Computed properties of BaNbPO2 (P4/mmm)

BaNbPO2 was built from BaTaNO2 (P4/mmm) by replacing N by P, then replacing Ta by Nb.

Method
r2SCAN: meta-GGA DFT (VASP), gave the structure
PBEsol: plane-wave DFT (VASP), relaxed for itself
MACE-MPA-0: machine-learned potential, relaxed for itself

Computing times, on virtual CPUs of a shared Intel Xeon server
Method | k-points | One run
r2SCAN (VASP) | 9×9×8 | not given
r2SCAN (GPAW) | 9×9×8 | 2 min on 6 CPUs
PBEsol (VASP) | 9×9×8 | not given
MACE-MPA-0 | n/a | under 1 s on 1 CPU
One run is the wall time to compute the 5-atom cell from scratch, at fixed geometry with those k-points, plus any analysis of its bands, orbitals and charges, which differs between methods.

A machine-learned potential finds that this structure, once disturbed, distorts and gains at least 120 meV per atom. The formation energy's elemental references include orthorhombic P. The density of states is a broadened average over interpolated bands, and can be 20% or more from the value at the Fermi level itself.

Structure
The crystal is tetragonal (P4/mmm). Its primitive cell in extended XYZ format, in Å:
5
Lattice="4.1873 0 0 0 4.1873 0 0 0 4.9328" pbc="T T T"
P 2.094 2.094 0
O 2.094 0 2.466
O 0 2.094 2.466
Ba 0 0 0
Nb 2.094 2.094 2.466

Properties
Property | Method and value
Formation energy (eV/atom) | r2SCAN gives −2.086, PBEsol gives −1.949, MACE-MPA-0 gives −1.959
Volume per atom (Å³) | r2SCAN gives 17.30, PBEsol gives 16.91, MACE-MPA-0 gives 17.63
Bulk modulus (GPa) | r2SCAN gives 133, PBEsol gives 133, MACE-MPA-0 gives 112
Density of states at E_F (states/eV per atom) | r2SCAN gives 0.22, PBEsol gives 0.26
Shear modulus (GPa) | r2SCAN gives 76, PBEsol gives 72, MACE-MPA-0 gives 50
Debye temperature from elasticity (K) | r2SCAN gives 469, PBEsol gives 458, MACE-MPA-0 gives 384

It has no band gap in r2SCAN, and the states at the Fermi level are mainly P p and Nb d.

Stability
At 0 K, MACE-MPA-0 finds it unstable, with imaginary vibration at the zone centre (down to 277i cm⁻¹).